Relaxed structures: Cd2Ga2O5

In Cd2Ga2O5, every Cd atom was replaced by Mg, Zn or Hg. Each began in the structure of Cd2Ga2O5, and the atoms and the lattice relaxed within its symmetry.

Cd2Ga2O5 (R3m), relaxed in LDA (VASP):
{"group": "R3m", "cell": {"a": 3.249, "c": 36.063}, "sites": [["Cd", "3a", 0, 0, 0.0014], ["Cd", "3a", 0, 0, 0.8387], ["Ga", "3a", 0, 0, 0.4201], ["Ga", "3a", 0, 0, 0.5867], ["O", "3a", 0, 0, 0.0616], ["O", "3a", 0, 0, 0.5326], ["O", "3a", 0, 0, 0.6409], ["O", "3a", 0, 0, 0.7786], ["O", "3a", 0, 0, 0.92]]}

Cd2Ga2O5 (R3m), relaxed in HSE12 (our DFT code):
{"group": "R3m", "cell": {"a": 3.272, "c": 36.174}, "sites": [["Cd", "3a", 0, 0, 0.1606], ["Cd", "3a", 0, 0, 0.9992], ["Ga", "3a", 0, 0, 0.4133], ["Ga", "3a", 0, 0, 0.5799], ["O", "3a", 0, 0, 0.08], ["O", "3a", 0, 0, 0.2213], ["O", "3a", 0, 0, 0.359], ["O", "3a", 0, 0, 0.4676], ["O", "3a", 0, 0, 0.9386]]}

Mg2Ga2O5 (R3m), relaxed in LDA (VASP):
{"group": "R3m", "cell": {"a": 3.189, "c": 32.633}, "sites": [["Ga", "3a", 0, 0, 0.4133], ["Ga", "3a", 0, 0, 0.5798], ["Mg", "3a", 0, 0, 0.002], ["Mg", "3a", 0, 0, 0.1578], ["O", "3a", 0, 0, 0.0801], ["O", "3a", 0, 0, 0.2177], ["O", "3a", 0, 0, 0.3534], ["O", "3a", 0, 0, 0.4733], ["O", "3a", 0, 0, 0.9421]]}

Mg2Ga2O5 (R3m), relaxed in HSE06 (our DFT code):
{"group": "R3m", "cell": {"a": 3.205, "c": 32.975}, "sites": [["Ga", "3a", 0, 0, 0.4133], ["Ga", "3a", 0, 0, 0.5798], ["Mg", "3a", 0, 0, 0.002], ["Mg", "3a", 0, 0, 0.1578], ["O", "3a", 0, 0, 0.0801], ["O", "3a", 0, 0, 0.2177], ["O", "3a", 0, 0, 0.3536], ["O", "3a", 0, 0, 0.4732], ["O", "3a", 0, 0, 0.9421]]}

Mg2Ga2O5 (R3m), relaxed in HSE12 (our DFT code):
{"group": "R3m", "cell": {"a": 3.195, "c": 32.906}, "sites": [["Ga", "3a", 0, 0, 0.4133], ["Ga", "3a", 0, 0, 0.5798], ["Mg", "3a", 0, 0, 0.0019], ["Mg", "3a", 0, 0, 0.1579], ["O", "3a", 0, 0, 0.0801], ["O", "3a", 0, 0, 0.2177], ["O", "3a", 0, 0, 0.3536], ["O", "3a", 0, 0, 0.4731], ["O", "3a", 0, 0, 0.9421]]}

Zn2Ga2O5 (R3m), relaxed in LDA (VASP):
{"group": "R3m", "cell": {"a": 3.155, "c": 33.283}, "sites": [["Ga", "3a", 0, 0, 0.4201], ["Ga", "3a", 0, 0, 0.5867], ["O", "3a", 0, 0, 0.0585], ["O", "3a", 0, 0, 0.527], ["O", "3a", 0, 0, 0.6464], ["O", "3a", 0, 0, 0.7817], ["O", "3a", 0, 0, 0.92], ["Zn", "3a", 0, 0, 0.0001], ["Zn", "3a", 0, 0, 0.8401]]}

Zn2Ga2O5 (R3m), relaxed in HSE12 (our DFT code):
{"group": "R3m", "cell": {"a": 3.172, "c": 33.581}, "sites": [["Ga", "3a", 0, 0, 0.4133], ["Ga", "3a", 0, 0, 0.5798], ["O", "3a", 0, 0, 0.08], ["O", "3a", 0, 0, 0.2184], ["O", "3a", 0, 0, 0.3539], ["O", "3a", 0, 0, 0.4728], ["O", "3a", 0, 0, 0.9414], ["Zn", "3a", 0, 0, 0.0001], ["Zn", "3a", 0, 0, 0.1597]]}

Hg2Ga2O5 (R3m), relaxed in PBEsol (our DFT code):
{"group": "R3m", "cell": {"a": 3.249, "c": 37.816}, "sites": [["Ga", "3a", 0, 0, 0.4133], ["Ga", "3a", 0, 0, 0.58], ["Hg", "3a", 0, 0, 0.1637], ["Hg", "3a", 0, 0, 0.9962], ["O", "3a", 0, 0, 0.0799], ["O", "3a", 0, 0, 0.2224], ["O", "3a", 0, 0, 0.3609], ["O", "3a", 0, 0, 0.4656], ["O", "3a", 0, 0, 0.9375]]}

Hg2Ga2O5 (R3m), relaxed in LDA (VASP):
{"group": "R3m", "cell": {"a": 3.219, "c": 37.608}, "sites": [["Ga", "3a", 0, 0, 0.4133], ["Ga", "3a", 0, 0, 0.58], ["Hg", "3a", 0, 0, 0.1639], ["Hg", "3a", 0, 0, 0.996], ["O", "3a", 0, 0, 0.0799], ["O", "3a", 0, 0, 0.2225], ["O", "3a", 0, 0, 0.3612], ["O", "3a", 0, 0, 0.4654], ["O", "3a", 0, 0, 0.9374]]}

Hg2Ga2O5 (R3m), relaxed in HSE06 (our DFT code):
{"group": "R3m", "cell": {"a": 3.258, "c": 37.613}, "sites": [["Ga", "3a", 0, 0, 0.42], ["Ga", "3a", 0, 0, 0.5867], ["Hg", "3a", 0, 0, 0.0031], ["Hg", "3a", 0, 0, 0.837], ["O", "3a", 0, 0, 0.0625], ["O", "3a", 0, 0, 0.5341], ["O", "3a", 0, 0, 0.6393], ["O", "3a", 0, 0, 0.7777], ["O", "3a", 0, 0, 0.9201]]}

Hg2Ga2O5 (R3m), relaxed in HSE12 (our DFT code):
{"group": "R3m", "cell": {"a": 3.249, "c": 37.486}, "sites": [["Ga", "3a", 0, 0, 0.4201], ["Ga", "3a", 0, 0, 0.5867], ["Hg", "3a", 0, 0, 0.0031], ["Hg", "3a", 0, 0, 0.837], ["O", "3a", 0, 0, 0.0624], ["O", "3a", 0, 0, 0.5341], ["O", "3a", 0, 0, 0.6394], ["O", "3a", 0, 0, 0.7777], ["O", "3a", 0, 0, 0.9201]]}

Zn2Ga2O5 (R3m), held on the lattice of Cd2Ga2O5, relaxed in r2SCAN (our DFT code):
{"group": "R3m", "cell": {"a": 3.274, "c": 36.418}, "sites": [["Ga", "3a", 0, 0, 0.4131], ["Ga", "3a", 0, 0, 0.5799], ["O", "3a", 0, 0, 0.08], ["O", "3a", 0, 0, 0.2187], ["O", "3a", 0, 0, 0.3542], ["O", "3a", 0, 0, 0.4724], ["O", "3a", 0, 0, 0.9414], ["Zn", "3a", 0, 0, 0.16], ["Zn", "3a", 0, 0, 0.9998]]}

Zn2Ga2O5 (R3m), held on the lattice of Cd2Ga2O5, relaxed in PBEsol (our DFT code):
{"group": "R3m", "cell": {"a": 3.279, "c": 36.287}, "sites": [["Ga", "3a", 0, 0, 0.4132], ["Ga", "3a", 0, 0, 0.5799], ["O", "3a", 0, 0, 0.08], ["O", "3a", 0, 0, 0.2185], ["O", "3a", 0, 0, 0.354], ["O", "3a", 0, 0, 0.4726], ["O", "3a", 0, 0, 0.9415], ["Zn", "3a", 0, 0, 0.16], ["Zn", "3a", 0, 0, 0.9998]]}

Zn2Ga2O5 (R3m), held on the lattice of Cd2Ga2O5, relaxed in LDA (VASP):
{"group": "R3m", "cell": {"a": 3.249, "c": 36.063}, "sites": [["Ga", "3a", 0, 0, 0.4132], ["Ga", "3a", 0, 0, 0.5799], ["O", "3a", 0, 0, 0.08], ["O", "3a", 0, 0, 0.2185], ["O", "3a", 0, 0, 0.3539], ["O", "3a", 0, 0, 0.4727], ["O", "3a", 0, 0, 0.9414], ["Zn", "3a", 0, 0, 0.1602], ["Zn", "3a", 0, 0, 0.9996]]}

Zn2Ga2O5 (R3m), held on the lattice of Cd2Ga2O5, relaxed in HSE06 (our DFT code):
{"group": "R3m", "cell": {"a": 3.282, "c": 36.272}, "sites": [["Ga", "3a", 0, 0, 0.4131], ["Ga", "3a", 0, 0, 0.5799], ["O", "3a", 0, 0, 0.08], ["O", "3a", 0, 0, 0.2188], ["O", "3a", 0, 0, 0.3544], ["O", "3a", 0, 0, 0.4723], ["O", "3a", 0, 0, 0.9413], ["Zn", "3a", 0, 0, 0], ["Zn", "3a", 0, 0, 0.1597]]}

Zn2Ga2O5 (R3m), held on the lattice of Cd2Ga2O5, relaxed in HSE12 (our DFT code):
{"group": "R3m", "cell": {"a": 3.272, "c": 36.174}, "sites": [["Ga", "3a", 0, 0, 0.4131], ["Ga", "3a", 0, 0, 0.5799], ["O", "3a", 0, 0, 0.08], ["O", "3a", 0, 0, 0.2188], ["O", "3a", 0, 0, 0.3544], ["O", "3a", 0, 0, 0.4723], ["O", "3a", 0, 0, 0.9412], ["Zn", "3a", 0, 0, 0], ["Zn", "3a", 0, 0, 0.1597]]}
